Monoclinic HfTaSe2Te2 from first principles

The starting structure is that of HfSe2 (P-3m1), with 1/2 of the Hf replaced by Ta and 1/2 of the Se replaced by Te in one ordered arrangement.

Method
We optimised the atoms and lattice with plane-wave r2SCAN+D3(BJ) in our DFT code, keeping the symmetry. We then ran the hybrid HSE06+D3(BJ) (our DFT code) and the hybrid HISS (our DFT code) on the result. For comparison we relaxed it with rVV10 (our DFT code).

Computing times, on virtual CPUs of a shared AMD EPYC server
Method | k-points | One run
r2SCAN+D3(BJ) (our DFT code) | 9×6×9 | 1.9 min on 4 CPUs
r2SCAN+D3(BJ) (VASP) | 9×6×9 | not given
rVV10 (our DFT code) | 9×6×9 | 2.4 min on 2 CPUs
MS-B86bl (VASP) | 9×6×9 | not given
r2SCAN+D3(BJ)-ATM (our DFT code) | 9×6×9 | 66 s on 4 CPUs
HISS (our DFT code) | 9×6×9 | 6.3 min on 16 CPUs
HSE06+D3(BJ) (our DFT code) | 9×6×9 | 1.9 min on 16 CPUs
One run is the wall time to compute the 12-atom cell from scratch, at fixed geometry with those k-points, plus any analysis of its bands, orbitals and charges, which differs between methods.

HSE06+D3(BJ) tends to make a metal's bands too wide and its moments too large, so a GGA is often nearer to measurement. HISS tends to make a metal's bands too wide and its moments too large, so a GGA is often nearer to measurement. HISS is a doubly range-separated hybrid on PBE, with exact exchange only at middle range. The density of states is a broadened average over interpolated bands, and can be 20% or more from the value at the Fermi level itself.

Structure
data_HfTaSe2Te2
_symmetry_space_group_name_H-M 'C2/m'
_symmetry_Int_Tables_number 12
_cell_length_a 26.985
_cell_length_b 3.708
_cell_length_c 6.44
_cell_angle_alpha 90
_cell_angle_beta 103.7
_cell_angle_gamma 90
loop_
_atom_site_label
_atom_site_fract_x
_atom_site_fract_y
_atom_site_fract_z
Se1 0.3067 0 0.6324
Se2 0.8076 0 0.15
Te1 0.0645 0 0.4006
Te2 0.4361 0 0.1066
Hf1 0.136 0 0.1357
Ta1 0.3663 0 0.3658

Properties
Formation energy (eV/atom): r2SCAN+D3(BJ) gives −0.915, rVV10 gives −0.713
Volume per atom (Å³): r2SCAN+D3(BJ) gives 26.08, rVV10 gives 26.87
Density of states within 0.4 eV of E_F (states/eV per atom): r2SCAN+D3(BJ) gives 0.44, HSE06+D3(BJ) gives 0.37, rVV10 gives 0.49, HISS gives 0.34

It has no band gap in r2SCAN+D3(BJ). It has none in HISS or HSE06+D3(BJ) either.